Cubic Cs3NaI4 from first principles

This crystal was built from NaI (Fm-3m) by replacing 75% of the Na by Cs in an ordered pattern.

VASP relaxed the cell in PBEsol, with PBE PAW potentials (Na_pv, I, Cs_sv), a 450 eV cutoff, Gaussian smearing of 0.02 eV. That geometry also served for the hybrid HSE06 (VASP). A copy was also relaxed with the machine-learned potential PET-OMAD-S.

Computing times, on virtual CPUs of a shared Intel Xeon server
Method | k-points | One run
PBEsol (VASP) | 4×4×4 | not given
MS2 (GPAW) | 4×4×4 | 2.8 min on 2 CPUs
HSE06 (VASP) | 2×2×2 | not given
PET-OMAD-S | n/a | under 1 s on 1 CPU
One run is the wall time to compute the 8-atom cell from scratch, at fixed geometry with those k-points, plus any analysis of its bands, orbitals and charges, which differs between methods.

A machine-learned potential finds that this structure, once disturbed, distorts and gains at least 34 meV per atom. Spin-orbit coupling is left out of the properties listed below, though the crystal holds I. The formation energy's elemental references include the I2 molecule.

Band gap (eV): PBEsol gives 3.15, HSE06 gives 4.19
Formation energy (eV/atom): PBEsol gives −1.562
Volume per atom (Å³): PBEsol gives 51.85, PET-OMAD-S gives 51.55
Bulk modulus (GPa): PBEsol gives 11, PET-OMAD-S gives 11

In PBEsol the gap is direct in this ordered cell; the valence edge is mainly I p.

At 0 K, PBEsol finds it unstable, with imaginary vibration at the zone centre (down to 69i cm⁻¹).

The crystal is cubic (Pm-3m). Its primitive cell in JSON:
{"lattice_angstrom": [[7.4578, 0.0, 0.0], [0.0, 7.4578, 0.0], [0.0, 0.0, 7.4578]], "species": ["Cs", "Cs", "Cs", "Na", "I", "I", "I", "I"], "fractional": [[0.0, 0.0, 0.0], [0.0, 0.5, 0.5], [0.5, 0.0, 0.5], [0.5, 0.5, 0.0], [0.5, 0.5, 0.5], [0.5, 0.0, 0.0], [0.0, 0.5, 0.0], [0.0, 0.0, 0.5]]}